Relaxed structures: RbSnCl3

Films of RbSnCl3 with (100) faces were cut to different thicknesses. Each has the bulk's composition, and bare surfaces. Indices refer to the conventional cell of the ordered crystal (P21/m). The in-plane lattice was held at the bulk's, and all atoms relaxed.

RbSnCl3 (P21/m), relaxed in HSE06:
{"group": "P2_1/m", "cell": {"a": 5.905, "b": 7.36, "c": 8.518, "beta": 107.42}, "sites": [["Cl", "2e", 0.145, 0.75, 0.1056], ["Cl", "4f", 0.3213, 0.0037, 0.6736], ["Rb", "2e", 0.1705, 0.25, 0.314], ["Sn", "2e", 0.4241, 0.25, 0.8855]]}

RbSnCl3 (P21/m), relaxed in PBEsol:
{"group": "P2_1/m", "cell": {"a": 5.714, "b": 7.223, "c": 8.158, "beta": 106.86}, "sites": [["Cl", "2e", 0.1286, 0.75, 0.1025], ["Cl", "4f", 0.321, 0.5014, 0.6803], ["Rb", "2e", 0.1746, 0.25, 0.3187], ["Sn", "2e", 0.4264, 0.25, 0.9025]]}

RbSnCl3 (P21/m), relaxed in r2SCAN:
{"group": "P2_1/m", "cell": {"a": 5.874, "b": 7.177, "c": 8.22, "beta": 106.11}, "sites": [["Cl", "2e", 0.1517, 0.75, 0.1167], ["Cl", "4f", 0.3134, 0.5008, 0.6707], ["Rb", "2e", 0.173, 0.25, 0.3069], ["Sn", "2e", 0.4189, 0.25, 0.8889]]}

RbSnCl3 (P21/m), relaxed in r2SCAN+D3(BJ)-ATM:
{"group": "P2_1/m", "cell": {"a": 5.829, "b": 7.096, "c": 8.085, "beta": 105.78}, "sites": [["Cl", "2e", 0.1506, 0.75, 0.1213], ["Cl", "4f", 0.3114, 0.5027, 0.6685], ["Rb", "2e", 0.1731, 0.25, 0.3045], ["Sn", "2e", 0.418, 0.25, 0.8897]]}

The (100) surface of RbSnCl3 (P21/m), 5.5 Å film, relaxed in HSE06:
10
Lattice="7.3633 0 0 0 8.5186 0 0 0 17.0514" pbc="T T F"
Cl 3.731 3.282 6.902
Cl 7.314 3.282 6.902
Cl 1.841 6.96 7.103
Rb 5.522 6.024 7.559
Sn 5.522 1.9 7.903
Sn 1.841 8.36 9.148
Rb 1.841 4.236 9.493
Cl 5.522 3.3 9.949
Cl 0.049 6.978 10.149
Cl 3.633 6.978 10.149

The (100) surface of RbSnCl3 (P21/m), 5.5 Å film, relaxed in PBEsol:
10
Lattice="7.2241 0 0 0 8.1569 0 0 0 17.0514" pbc="T T F"
Cl 3.622 2.998 7.004
Cl 7.214 2.998 7.004
Cl 1.806 6.571 7.02
Rb 5.418 5.699 7.544
Sn 5.418 1.686 8.112
Sn 1.806 8.138 8.94
Rb 1.806 4.126 9.507
Cl 5.418 3.253 10.031
Cl 0.01 6.827 10.048
Cl 3.602 6.827 10.048

The (100) surface of RbSnCl3 (P21/m), 5.5 Å film, relaxed in r2SCAN:
10
Lattice="7.1757 0 0 0 8.2197 0 0 0 17.0514" pbc="T T F"
Cl 3.593 3.113 6.874
Cl 7.17 3.113 6.874
Cl 1.794 6.731 7.132
Rb 5.382 5.837 7.533
Sn 5.382 1.738 7.888
Sn 1.794 8.162 9.164
Rb 1.794 4.063 9.518
Cl 5.382 3.169 9.919
Cl 0.006 6.788 10.177
Cl 3.582 6.788 10.177

The (100) surface of RbSnCl3 (P21/m), 5.5 Å film, relaxed in r2SCAN+D3(BJ)-ATM:
10
Lattice="7.0961 0 0 0 8.0863 0 0 0 17.0514" pbc="T T F"
Cl 0.011 3.037 6.873
Cl 3.537 3.037 6.873
Cl 1.774 6.641 7.132
Rb 5.322 5.748 7.51
Sn 5.322 1.666 7.89
Sn 1.774 8.074 9.162
Rb 1.774 3.991 9.541
Cl 5.322 3.098 9.92
Cl 3.559 6.702 10.178
Cl 7.085 6.702 10.178

The (100) surface of RbSnCl3 (P21/m), 11.0 Å film, relaxed in HSE06:
20
Lattice="7.3633 0 0 0 8.5186 0 0 0 22.5402" pbc="T T F"
Cl 1.841 7.287 6.499
Rb 5.522 6.078 7.016
Cl 3.729 3.363 7.44
Cl 7.316 3.363 7.44
Sn 5.522 1.743 7.984
Sn 1.841 8.442 8.686
Cl 0.031 6.948 9.585
Cl 3.65 6.948 9.585
Rb 1.841 4.081 10.247
Cl 5.522 2.294 10.402
Cl 1.841 1.189 12.138
Rb 5.522 7.92 12.293
Cl 3.713 5.053 12.955
Cl 7.332 5.053 12.955
Sn 5.522 3.56 13.854
Sn 1.841 1.74 14.557
Cl 0.047 0.12 15.1
Cl 3.634 0.12 15.1
Rb 1.841 5.924 15.524
Cl 5.522 4.714 16.042

The (100) surface of RbSnCl3 (P21/m), 11.0 Å film, relaxed in PBEsol:
20
Lattice="7.2241 0 0 0 8.1569 0 0 0 22.5402" pbc="T T F"
Cl 1.806 7.024 6.564
Rb 5.418 5.776 7.084
Cl 3.62 3.12 7.504
Cl 7.216 3.12 7.504
Sn 5.418 1.524 8.154
Sn 1.806 0.05 8.741
Cl 3.625 6.695 9.626
Cl 7.211 6.695 9.626
Rb 1.806 3.935 10.228
Cl 5.418 2.25 10.529
Cl 1.806 1.085 12.011
Rb 5.418 7.557 12.312
Cl 0.013 4.797 12.914
Cl 3.599 4.797 12.914
Sn 5.418 3.285 13.8
Sn 1.806 1.811 14.387
Cl 0.008 0.215 15.036
Cl 3.604 0.215 15.036
Rb 1.806 5.716 15.456
Cl 5.418 4.468 15.976

The (100) surface of RbSnCl3 (P21/m), 11.0 Å film, relaxed in r2SCAN:
20
Lattice="7.1757 0 0 0 8.2197 0 0 0 22.5402" pbc="T T F"
Cl 1.794 7.114 6.549
Rb 5.382 5.979 6.956
Cl 3.591 3.282 7.355
Cl 7.172 3.282 7.355
Sn 5.382 1.677 7.94
Sn 1.794 0.012 8.766
Cl 3.593 6.712 9.623
Cl 7.171 6.712 9.623
Rb 1.794 3.886 10.215
Cl 5.382 2.314 10.349
Cl 1.794 1.047 12.191
Rb 5.382 7.694 12.325
Cl 0.005 4.868 12.917
Cl 3.583 4.868 12.917
Sn 5.382 3.349 13.775
Sn 1.794 1.684 14.6
Cl 0.004 0.079 15.186
Cl 3.584 0.079 15.186
Rb 1.794 5.602 15.585
Cl 5.382 4.466 15.992

The (100) surface of RbSnCl3 (P21/m), 11.0 Å film, relaxed in r2SCAN+D3(BJ)-ATM:
20
Lattice="7.0961 0 0 0 8.0863 0 0 0 22.5402" pbc="T T F"
Cl 1.774 7.027 6.564
Rb 5.322 5.907 6.935
Cl 0.014 3.231 7.345
Cl 3.534 3.231 7.345
Sn 5.322 1.64 7.956
Sn 1.774 0.033 8.795
Cl 3.567 6.59 9.631
Cl 7.077 6.59 9.631
Rb 1.774 3.805 10.221
Cl 5.322 2.321 10.355
Cl 1.774 0.985 12.186
Rb 5.322 7.587 12.32
Cl 0.019 4.802 12.909
Cl 3.529 4.802 12.909
Sn 5.322 3.274 13.745
Sn 1.774 1.666 14.584
Cl 3.562 0.075 15.195
Cl 7.083 0.075 15.195
Rb 1.774 5.485 15.605
Cl 5.322 4.365 15.976

The (100) surface of RbSnCl3 (P21/m), 16.5 Å film, relaxed in HSE06:
30
Lattice="7.3633 0 0 0 8.5186 0 0 0 28.0291" pbc="T T F"
Cl 1.841 7.35 6.439
Rb 5.522 6.138 6.933
Cl 3.726 3.42 7.357
Cl 7.319 3.42 7.357
Sn 5.522 1.799 7.866
Sn 1.841 8.47 8.649
Cl 0.032 6.956 9.522
Cl 3.65 6.956 9.522
Rb 1.841 4.119 10.223
Cl 5.522 2.322 10.296
Cl 1.841 1.158 12.003
Rb 5.522 7.897 12.21
Cl 3.716 5.06 13.023
Cl 7.329 5.06 13.023
Sn 5.522 3.428 13.6
Sn 1.841 1.797 14.429
Cl 0.034 0.165 15.006
Cl 3.647 0.165 15.006
Rb 1.841 5.846 15.819
Cl 5.522 4.066 16.026
Cl 1.841 2.902 17.733
Rb 5.522 1.106 17.806
Cl 3.713 6.787 18.508
Cl 7.331 6.787 18.508
Sn 5.522 5.273 19.38
Sn 1.841 3.426 20.163
Cl 0.044 1.804 20.672
Cl 3.637 1.804 20.672
Rb 1.841 7.605 21.096
Cl 5.522 6.393 21.59

The (100) surface of RbSnCl3 (P21/m), 16.5 Å film, relaxed in PBEsol:
30
Lattice="7.2241 0 0 0 8.1569 0 0 0 28.0291" pbc="T T F"
Cl 1.806 7.072 6.568
Rb 5.418 5.816 7.07
Cl 3.617 3.163 7.506
Cl 7.219 3.163 7.506
Sn 5.418 1.564 8.115
Sn 1.806 0.068 8.766
Cl 3.624 6.693 9.624
Cl 7.212 6.693 9.624
Rb 1.806 3.958 10.281
Cl 5.418 2.254 10.507
Cl 1.806 1.084 11.981
Rb 5.418 7.517 12.287
Cl 0.007 4.783 13.031
Cl 3.605 4.783 13.031
Sn 5.418 3.149 13.648
Sn 1.806 1.853 14.381
Cl 3.619 0.22 14.998
Cl 7.217 0.22 14.998
Rb 1.806 5.643 15.742
Cl 5.418 3.918 16.049
Cl 1.806 2.748 17.522
Rb 5.418 1.045 17.748
Cl 0.012 6.466 18.405
Cl 3.6 6.466 18.405
Sn 5.418 4.934 19.263
Sn 1.806 3.439 19.914
Cl 0.005 1.839 20.523
Cl 3.607 1.839 20.523
Rb 1.806 7.343 20.959
Cl 5.418 6.087 21.461

The (100) surface of RbSnCl3 (P21/m), 16.5 Å film, relaxed in r2SCAN:
30
Lattice="7.1757 0 0 0 8.2197 0 0 0 28.0291" pbc="T T F"
Cl 1.794 7.079 6.467
Rb 5.382 5.964 6.868
Cl 0 3.272 7.275
Cl 3.588 3.272 7.275
Sn 5.382 1.671 7.849
Sn 1.794 8.206 8.683
Cl 3.594 6.686 9.541
Cl 7.169 6.686 9.541
Rb 1.794 3.891 10.179
Cl 5.382 2.316 10.259
Cl 1.794 1.019 12.053
Rb 5.382 7.676 12.226
Cl 0.005 4.891 12.95
Cl 3.583 4.891 12.95
Sn 5.382 3.276 13.571
Sn 1.794 1.765 14.458
Cl 3.592 0.15 15.079
Cl 7.171 0.15 15.079
Rb 1.794 5.585 15.803
Cl 5.382 4.022 15.976
Cl 1.794 2.725 17.77
Rb 5.382 1.15 17.851
Cl 0.007 6.575 18.488
Cl 3.581 6.575 18.488
Sn 5.382 5.055 19.346
Sn 1.794 3.37 20.18
Cl 0 1.769 20.754
Cl 3.588 1.769 20.754
Rb 1.794 7.297 21.161
Cl 5.382 6.181 21.562

The (100) surface of RbSnCl3 (P21/m), 16.5 Å film, relaxed in r2SCAN+D3(BJ)-ATM:
30
Lattice="7.0961 0 0 0 8.0863 0 0 0 28.0291" pbc="T T F"
Cl 1.774 7.033 6.495
Rb 5.322 5.923 6.861
Cl 0.017 3.25 7.284
Cl 3.531 3.25 7.284
Sn 5.322 1.661 7.88
Sn 1.774 0.035 8.733
Cl 3.567 6.586 9.562
Cl 7.077 6.586 9.562
Rb 1.774 3.826 10.198
Cl 5.322 2.342 10.282
Cl 1.774 0.97 12.065
Rb 5.322 7.577 12.232
Cl 0.018 4.83 12.941
Cl 3.53 4.83 12.941
Sn 5.322 3.218 13.565
Sn 1.774 1.741 14.464
Cl 3.566 0.129 15.088
Cl 7.078 0.129 15.088
Rb 1.774 5.468 15.797
Cl 5.322 3.989 15.964
Cl 1.774 2.617 17.747
Rb 5.322 1.133 17.831
Cl 0.019 6.46 18.467
Cl 3.529 6.46 18.467
Sn 5.322 4.924 19.296
Sn 1.774 3.298 20.149
Cl 3.565 1.709 20.745
Cl 7.079 1.709 20.745
Rb 1.774 7.123 21.168
Cl 5.322 6.013 21.534

The (100) surface of RbSnCl3 (P21/m), 22.0 Å film, relaxed in HSE06:
40
Lattice="7.3633 0 0 0 8.5186 0 0 0 33.5179" pbc="T T F"
Cl 1.841 7.351 6.371
Rb 5.522 6.143 6.864
Cl 3.726 3.424 7.276
Cl 7.319 3.424 7.276
Sn 5.522 1.803 7.787
Sn 1.841 8.472 8.582
Cl 0.031 6.959 9.452
Cl 3.65 6.959 9.452
Rb 1.841 4.118 10.146
Cl 5.522 2.332 10.216
Cl 1.841 1.148 11.931
Rb 5.522 7.911 12.138
Cl 3.712 5.076 12.942
Cl 7.333 5.076 12.942
Sn 5.522 3.448 13.501
Sn 1.841 1.798 14.359
Cl 0.035 0.162 14.944
Cl 3.647 0.162 14.944
Rb 1.841 5.876 15.798
Cl 5.522 4.092 15.929
Cl 1.841 2.874 17.589
Rb 5.522 1.089 17.719
Cl 3.716 6.804 18.574
Cl 7.329 6.804 18.574
Sn 5.522 5.168 19.159
Sn 1.841 3.518 20.017
Cl 0.03 1.89 20.576
Cl 3.651 1.89 20.576
Rb 1.841 7.574 21.38
Cl 5.522 5.818 21.587
Cl 1.841 4.634 23.301
Rb 5.522 2.848 23.372
Cl 3.713 0.007 24.066
Cl 7.332 0.007 24.066
Sn 5.522 7.012 24.936
Sn 1.841 5.163 25.731
Cl 0.044 3.542 26.242
Cl 3.637 3.542 26.242
Rb 1.841 0.823 26.654
Cl 5.522 8.134 27.147

The (100) surface of RbSnCl3 (P21/m), 22.0 Å film, relaxed in PBEsol:
40
Lattice="7.2241 0 0 0 8.1569 0 0 0 33.5179" pbc="T T F"
Cl 1.806 7.081 6.571
Rb 5.418 5.828 7.068
Cl 3.617 3.174 7.501
Cl 7.22 3.174 7.501
Sn 5.418 1.577 8.112
Sn 1.806 0.076 8.771
Cl 3.625 6.7 9.625
Cl 7.211 6.7 9.625
Rb 1.806 3.964 10.282
Cl 5.418 2.274 10.504
Cl 1.806 1.092 11.979
Rb 5.418 7.534 12.283
Cl 0.01 4.803 13.035
Cl 3.602 4.803 13.035
Sn 5.418 3.171 13.625
Sn 1.806 1.858 14.392
Cl 3.618 0.215 14.998
Cl 7.218 0.215 14.998
Rb 1.806 5.661 15.795
Cl 5.418 3.934 16.038
Cl 1.806 2.736 17.48
Rb 5.418 1.009 17.723
Cl 0.006 6.455 18.52
Cl 3.606 6.455 18.52
Sn 5.418 4.813 19.126
Sn 1.806 3.499 19.892
Cl 3.622 1.867 20.483
Cl 7.214 1.867 20.483
Rb 1.806 7.293 21.235
Cl 5.418 5.578 21.539
Cl 1.806 4.396 23.014
Rb 5.418 2.706 23.236
Cl 0.013 8.127 23.893
Cl 3.599 8.127 23.893
Sn 5.418 6.594 24.747
Sn 1.806 5.093 25.406
Cl 0.005 3.496 26.017
Cl 3.607 3.496 26.017
Rb 1.806 0.842 26.45
Cl 5.418 7.746 26.947

The (100) surface of RbSnCl3 (P21/m), 22.0 Å film, relaxed in r2SCAN:
40
Lattice="7.1757 0 0 0 8.2197 0 0 0 33.5179" pbc="T T F"
Cl 1.794 7.093 6.384
Rb 5.382 5.976 6.783
Cl 0 3.283 7.195
Cl 3.588 3.283 7.195
Sn 5.382 1.683 7.768
Sn 1.794 8.213 8.604
Cl 3.594 6.69 9.457
Cl 7.169 6.69 9.457
Rb 1.794 3.895 10.1
Cl 5.382 2.327 10.18
Cl 1.794 1.01 11.965
Rb 5.382 7.681 12.14
Cl 0.008 4.902 12.871
Cl 3.58 4.902 12.871
Sn 5.382 3.288 13.477
Sn 1.794 1.76 14.375
Cl 3.592 0.139 14.996
Cl 7.172 0.139 14.996
Rb 1.794 5.598 15.771
Cl 5.382 4.041 15.885
Cl 1.794 2.681 17.633
Rb 5.382 1.124 17.747
Cl 0.004 6.583 18.522
Cl 3.584 6.583 18.522
Sn 5.382 4.961 19.143
Sn 1.794 3.433 20.041
Cl 3.596 1.82 20.647
Cl 7.168 1.82 20.647
Rb 1.794 7.26 21.378
Cl 5.382 5.711 21.553
Cl 1.794 4.394 23.338
Rb 5.382 2.827 23.417
Cl 0.007 0.032 24.061
Cl 3.581 0.032 24.061
Sn 5.382 6.728 24.914
Sn 1.794 5.038 25.75
Cl 0 3.438 26.323
Cl 3.588 3.438 26.323
Rb 1.794 0.745 26.734
Cl 5.382 7.848 27.134

The (100) surface of RbSnCl3 (P21/m), 22.0 Å film, relaxed in r2SCAN+D3(BJ)-ATM:
40
Lattice="7.0961 0 0 0 8.0863 0 0 0 33.5179" pbc="T T F"
Cl 1.774 7.039 6.424
Rb 5.322 5.929 6.789
Cl 0.017 3.256 7.215
Cl 3.531 3.256 7.215
Sn 5.322 1.669 7.814
Sn 1.774 0.04 8.663
Cl 3.568 6.59 9.49
Cl 7.076 6.59 9.49
Rb 1.774 3.832 10.131
Cl 5.322 2.356 10.217
Cl 1.774 0.97 11.991
Rb 5.322 7.589 12.16
Cl 0.021 4.848 12.876
Cl 3.527 4.848 12.876
Sn 5.322 3.239 13.488
Sn 1.774 1.745 14.396
Cl 3.566 0.128 15.019
Cl 7.078 0.128 15.019
Rb 1.774 5.488 15.773
Cl 5.322 4.019 15.891
Cl 1.774 2.594 17.627
Rb 5.322 1.124 17.745
Cl 0.018 6.485 18.499
Cl 3.53 6.485 18.499
Sn 5.322 4.868 19.122
Sn 1.774 3.373 20.03
Cl 3.57 1.765 20.642
Cl 7.075 1.765 20.642
Rb 1.774 7.109 21.358
Cl 5.322 5.642 21.527
Cl 1.774 4.256 23.301
Rb 5.322 2.781 23.387
Cl 0.02 0.023 24.027
Cl 3.528 0.023 24.027
Sn 5.322 6.573 24.855
Sn 1.774 4.944 25.704
Cl 3.565 3.356 26.303
Cl 7.079 3.356 26.303
Rb 1.774 0.683 26.729
Cl 5.322 7.66 27.094
